Relaxed structures: NiFeSb

One point defect at a time was put into NiFeSb: Fe vacancy; Sb vacancy. The perfect cell has 24 atoms. Its lattice was held, and the atoms relaxed.

NiFeSb (R3m), spin-polarized, relaxed in r2SCAN:
{"group": "R3m", "cell": {"a": 4.084, "c": 10.266}, "sites": [["Fe", "3a", 0, 0, 0.7509], ["Ni", "3a", 0, 0, 0.0029], ["Sb", "3a", 0, 0, 0.2463]]}

NiFeSb (R3m), spin-polarized, relaxed in PBEsol:
{"group": "R3m", "cell": {"a": 4.039, "c": 10.149}, "sites": [["Fe", "3a", 0, 0, 0.7506], ["Ni", "3a", 0, 0, 0.0027], ["Sb", "3a", 0, 0, 0.2467]]}

A neutral Fe vacancy in NiFeSb (R3m), 24-atom cell, spin-polarized, relaxed in r2SCAN (doubtful: the result may have an error that comes from the set-up or the analysis):
{"group": "R3m", "cell": {"a": 8.169, "c": 20.532}, "sites": [["Fe", "3a", 0, 0, 0.6252], ["Fe", "9b", 0.0001, 0.5001, 0.6252], ["Fe", "9b", 0.0016, 0.5008, 0.1254], ["Ni", "3a", 0, 0, 0.5013], ["Ni", "3a", 0, 0, 0.9959], ["Ni", "9b", 0.0106, 0.5053, 0.5007], ["Ni", "9b", 0.1673, 0.3347, 0.3301], ["Sb", "3a", 0, 0, 0.3777], ["Sb", "3a", 0, 0, 0.8759], ["Sb", "9b", 0.0062, 0.5031, 0.8736], ["Sb", "9b", 0.1685, 0.337, 0.7115]]}

A neutral Fe vacancy in NiFeSb (R3m), 24-atom cell, spin-polarized, relaxed in PBEsol (doubtful: the result may have an error that comes from the set-up or the analysis):
{"group": "R3m", "cell": {"a": 8.078, "c": 20.297}, "sites": [["Fe", "3a", 0, 0, 0.6252], ["Fe", "9b", 0.0004, 0.5002, 0.6251], ["Fe", "9b", 0.002, 0.501, 0.1251], ["Ni", "3a", 0, 0, 0.5004], ["Ni", "3a", 0, 0, 0.9964], ["Ni", "9b", 0.0083, 0.5042, 0.5006], ["Ni", "9b", 0.167, 0.334, 0.3306], ["Sb", "3a", 0, 0, 0.3773], ["Sb", "3a", 0, 0, 0.8759], ["Sb", "9b", 0.0042, 0.5021, 0.8741], ["Sb", "9b", 0.1682, 0.3364, 0.7113]]}

A neutral Sb vacancy in NiFeSb (R3m), 24-atom cell, spin-polarized, relaxed in r2SCAN:
{"group": "R3m", "cell": {"a": 8.169, "c": 20.532}, "sites": [["Fe", "3a", 0, 0, 0.1236], ["Fe", "3a", 0, 0, 0.6239], ["Fe", "9b", 0.0088, 0.5044, 0.124], ["Fe", "9b", 0.1728, 0.3456, 0.9617], ["Ni", "3a", 0, 0, 0.4977], ["Ni", "3a", 0, 0, 0.997], ["Ni", "9b", 0.0002, 0.5001, 0.4977], ["Ni", "9b", 0.1699, 0.3398, 0.3323], ["Sb", "3a", 0, 0, 0.8758], ["Sb", "9b", 0.003, 0.5015, 0.8767], ["Sb", "9b", 0.1685, 0.3371, 0.7094]]}

A neutral Sb vacancy in NiFeSb (R3m), 24-atom cell, spin-polarized, relaxed in PBEsol:
{"group": "R3m", "cell": {"a": 8.078, "c": 20.297}, "sites": [["Fe", "3a", 0, 0, 0.1243], ["Fe", "3a", 0, 0, 0.6238], ["Fe", "9b", 0.0083, 0.5042, 0.1235], ["Fe", "9b", 0.171, 0.342, 0.961], ["Ni", "3a", 0, 0, 0.4958], ["Ni", "3a", 0, 0, 0.9976], ["Ni", "9b", 0.0006, 0.5003, 0.4983], ["Ni", "9b", 0.0038, 0.5019, 0.9997], ["Sb", "3a", 0, 0, 0.8759], ["Sb", "9b", 0.0017, 0.5009, 0.8766], ["Sb", "9b", 0.1673, 0.3347, 0.7094]]}
